Relaxed structures: RhPdZnGa

Films of RhPdZnGa with (110) faces were cut to different thicknesses. Each has the bulk's composition, and bare surfaces. The in-plane lattice was held at the bulk's, and all atoms relaxed.

RhPdZnGa (P4mm), relaxed in PBEsol:
{"group": "P4mm", "cell": {"a": 3.031, "c": 5.914}, "sites": [["Ga", "1b", 0.5, 0.5, 0.233], ["Pd", "1a", 0, 0, 0.4891], ["Rh", "1a", 0, 0, 0.9984], ["Zn", "1b", 0.5, 0.5, 0.7462]]}

RhPdZnGa (P4mm), relaxed in r2SCAN+rVV10:
{"group": "P4mm", "cell": {"a": 3.028, "c": 5.928}, "sites": [["Ga", "1b", 0.5, 0.5, 0.2325], ["Pd", "1a", 0, 0, 0.4891], ["Rh", "1a", 0, 0, 0.9985], ["Zn", "1b", 0.5, 0.5, 0.7465]]}

The (110) surface of RhPdZnGa (P4mm), 6.4 Å film, relaxed in r2SCAN:
12
Lattice="5.9519 0 0 0 4.2988 0 0 0 17.2873" pbc="T T F"
Ga 4.595 0 6.374
Zn 1.498 0 6.478
Pd 3.049 2.149 6.6
Rh 5.937 2.149 6.601
Rh 0.016 0 8.644
Pd 3.042 0 8.644
Zn 1.496 2.149 8.644
Ga 4.574 2.149 8.644
Pd 3.049 2.149 10.687
Rh 5.937 2.149 10.686
Zn 1.498 0 10.809
Ga 4.595 0 10.913

The (110) surface of RhPdZnGa (P4mm), 6.4 Å film, relaxed in PBEsol:
12
Lattice="5.9136 0 0 0 4.2859 0 0 0 17.2873" pbc="T T F"
Ga 4.558 0 6.378
Zn 1.492 0 6.47
Pd 3.029 2.143 6.607
Rh 5.906 2.143 6.61
Rh 0.016 0 8.644
Pd 3.018 0 8.644
Zn 1.492 2.143 8.644
Ga 4.535 2.143 8.644
Pd 3.029 2.143 10.681
Rh 5.906 2.143 10.677
Zn 1.492 0 10.818
Ga 4.558 0 10.909

The (110) surface of RhPdZnGa (P4mm), 6.4 Å film, relaxed in r2SCAN+rVV10:
12
Lattice="5.9284 0 0 0 4.2827 0 0 0 17.2873" pbc="T T F"
Ga 4.573 0 6.376
Zn 1.494 0 6.476
Pd 3.035 2.141 6.605
Rh 5.917 2.141 6.605
Rh 0.016 0 8.644
Pd 3.028 0 8.644
Zn 1.492 2.141 8.644
Ga 4.553 2.141 8.644
Pd 3.035 2.141 10.683
Rh 5.917 2.141 10.683
Zn 1.494 0 10.811
Ga 4.573 0 10.911

The (110) surface of RhPdZnGa (P4mm), 8.6 Å film, relaxed in r2SCAN:
16
Lattice="5.9519 0 0 0 4.2988 0 0 0 19.431" pbc="T T F"
Ga 4.595 0 6.328
Zn 1.497 0 6.451
Pd 3.057 2.149 6.595
Rh 5.941 2.149 6.602
Rh 0.009 0 8.666
Pd 3.034 0 8.661
Zn 1.501 2.149 8.65
Ga 4.571 2.149 8.65
Zn 1.501 0 10.781
Ga 4.571 0 10.781
Rh 0.009 2.149 10.765
Pd 3.034 2.149 10.77
Pd 3.057 0 12.836
Rh 5.941 0 12.828
Zn 1.497 2.149 12.98
Ga 4.595 2.149 13.103

The (110) surface of RhPdZnGa (P4mm), 8.6 Å film, relaxed in PBEsol:
16
Lattice="5.9136 0 0 0 4.2859 0 0 0 19.431" pbc="T T F"
Ga 4.558 0 6.338
Zn 1.491 0 6.443
Pd 3.036 2.143 6.61
Rh 5.909 2.143 6.619
Rh 0.011 0 8.663
Pd 3.013 0 8.656
Zn 1.496 2.143 8.661
Ga 4.535 2.143 8.661
Zn 1.496 0 10.77
Ga 4.535 0 10.77
Rh 0.011 2.143 10.768
Pd 3.013 2.143 10.775
Pd 3.036 0 12.821
Rh 5.909 0 12.812
Zn 1.491 2.143 12.988
Ga 4.558 2.143 13.093

The (110) surface of RhPdZnGa (P4mm), 8.6 Å film, relaxed in r2SCAN+rVV10:
16
Lattice="5.9284 0 0 0 4.2827 0 0 0 19.431" pbc="T T F"
Ga 4.573 0 6.334
Zn 1.493 0 6.452
Pd 3.043 2.141 6.606
Rh 5.921 2.141 6.611
Rh 0.01 0 8.665
Pd 3.021 0 8.661
Zn 1.497 2.141 8.657
Ga 4.551 2.141 8.656
Zn 1.497 0 10.774
Ga 4.551 0 10.775
Rh 0.01 2.141 10.766
Pd 3.021 2.141 10.77
Pd 3.043 0 12.825
Rh 5.921 0 12.82
Zn 1.493 2.141 12.979
Ga 4.573 2.141 13.097

The (110) surface of RhPdZnGa (P4mm), 10.7 Å film, relaxed in r2SCAN:
20
Lattice="5.9519 0 0 0 4.2988 0 0 0 21.5746" pbc="T T F"
Ga 4.598 0 6.314
Zn 1.497 0 6.439
Pd 3.053 2.149 6.602
Rh 5.937 2.149 6.604
Zn 1.499 2.149 8.644
Ga 4.574 2.149 8.641
Rh 0.013 0 8.67
Pd 3.037 0 8.663
Zn 1.504 0 10.787
Ga 4.579 0 10.787
Rh 0.008 2.149 10.787
Pd 3.034 2.149 10.787
Rh 0.013 0 12.905
Pd 3.037 0 12.911
Zn 1.499 2.149 12.931
Ga 4.574 2.149 12.933
Pd 3.053 2.149 14.972
Rh 5.937 2.149 14.97
Zn 1.497 0 15.136
Ga 4.598 0 15.26

The (110) surface of RhPdZnGa (P4mm), 10.7 Å film, relaxed in PBEsol:
20
Lattice="5.9136 0 0 0 4.2859 0 0 0 21.5746" pbc="T T F"
Ga 4.561 0 6.33
Zn 1.491 0 6.437
Pd 3.032 2.143 6.618
Rh 5.906 2.143 6.623
Rh 0.015 0 8.675
Pd 3.015 0 8.665
Zn 1.493 2.143 8.656
Ga 4.537 2.143 8.651
Zn 1.497 0 10.787
Ga 4.544 0 10.787
Rh 0.011 2.143 10.787
Pd 3.013 2.143 10.787
Rh 0.015 0 12.9
Pd 3.015 0 12.909
Zn 1.493 2.143 12.919
Ga 4.537 2.143 12.923
Pd 3.032 2.143 14.957
Rh 5.906 2.143 14.952
Zn 1.491 0 15.137
Ga 4.561 0 15.245

The (110) surface of RhPdZnGa (P4mm), 10.7 Å film, relaxed in r2SCAN+rVV10:
20
Lattice="5.9284 0 0 0 4.2827 0 0 0 21.5746" pbc="T T F"
Ga 4.577 0 6.325
Zn 1.493 0 6.444
Pd 3.039 2.141 6.615
Rh 5.917 2.141 6.616
Ga 4.553 2.141 8.649
Rh 0.014 0 8.675
Pd 3.024 0 8.668
Zn 1.494 2.141 8.653
Zn 1.499 0 10.787
Ga 4.559 0 10.787
Rh 0.01 2.141 10.787
Pd 3.021 2.141 10.787
Rh 0.014 0 12.9
Pd 3.024 0 12.906
Zn 1.494 2.141 12.922
Ga 4.553 2.141 12.926
Pd 3.039 2.141 14.959
Rh 5.917 2.141 14.959
Zn 1.493 0 15.13
Ga 4.577 0 15.25

The (110) surface of RhPdZnGa (P4mm), 12.9 Å film, relaxed in r2SCAN:
24
Lattice="5.9519 0 0 0 4.2988 0 0 0 23.7183" pbc="T T F"
Ga 4.6 0 6.31
Zn 1.495 0 6.437
Pd 3.051 2.149 6.598
Rh 5.939 2.149 6.606
Zn 1.5 2.149 8.646
Ga 4.573 2.149 8.638
Rh 0.012 0 8.674
Pd 3.036 0 8.657
Zn 1.504 0 10.779
Ga 4.577 0 10.774
Rh 0.007 2.149 10.798
Pd 3.038 2.149 10.791
Rh 0.007 0 12.92
Pd 3.038 0 12.928
Zn 1.504 2.149 12.939
Ga 4.577 2.149 12.945
Rh 0.012 2.149 15.044
Zn 1.5 0 15.072
Ga 4.573 0 15.081
Pd 3.036 2.149 15.061
Pd 3.051 0 17.12
Rh 5.939 0 17.112
Zn 1.495 2.149 17.281
Ga 4.6 2.149 17.409

The (110) surface of RhPdZnGa (P4mm), 12.9 Å film, relaxed in PBEsol:
24
Lattice="5.9136 0 0 0 4.2859 0 0 0 23.7183" pbc="T T F"
Ga 4.564 0 6.329
Zn 1.49 0 6.437
Pd 3.031 2.143 6.618
Rh 5.908 2.143 6.63
Rh 0.014 0 8.682
Pd 3.014 0 8.66
Zn 1.495 2.143 8.663
Ga 4.536 2.143 8.653
Zn 1.498 0 10.779
Ga 4.541 0 10.774
Rh 0.01 2.143 10.804
Pd 3.017 2.143 10.797
Rh 0.01 0 12.915
Pd 3.017 0 12.921
Zn 1.498 2.143 12.939
Ga 4.541 2.143 12.944
Rh 0.014 2.143 15.037
Zn 1.495 0 15.055
Ga 4.536 0 15.065
Pd 3.014 2.143 15.058
Pd 3.031 0 17.1
Rh 5.908 0 17.088
Zn 1.49 2.143 17.281
Ga 4.564 2.143 17.39

The (110) surface of RhPdZnGa (P4mm), 12.9 Å film, relaxed in r2SCAN+rVV10:
24
Lattice="5.9284 0 0 0 4.2827 0 0 0 23.7183" pbc="T T F"
Ga 4.578 0 6.324
Zn 1.491 0 6.446
Pd 3.037 2.141 6.615
Rh 5.919 2.141 6.622
Ga 4.552 2.141 8.65
Rh 0.014 0 8.683
Pd 3.023 0 8.666
Zn 1.496 2.141 8.66
Zn 1.5 0 10.782
Ga 4.556 0 10.776
Rh 0.009 2.141 10.802
Pd 3.025 2.141 10.795
Rh 0.009 0 12.916
Pd 3.025 0 12.923
Zn 1.5 2.141 12.936
Ga 4.556 2.141 12.942
Rh 0.014 2.141 15.036
Zn 1.496 0 15.059
Ga 4.552 0 15.069
Pd 3.023 2.141 15.053
Pd 3.037 0 17.103
Rh 5.919 0 17.096
Zn 1.491 2.141 17.272
Ga 4.578 2.141 17.394
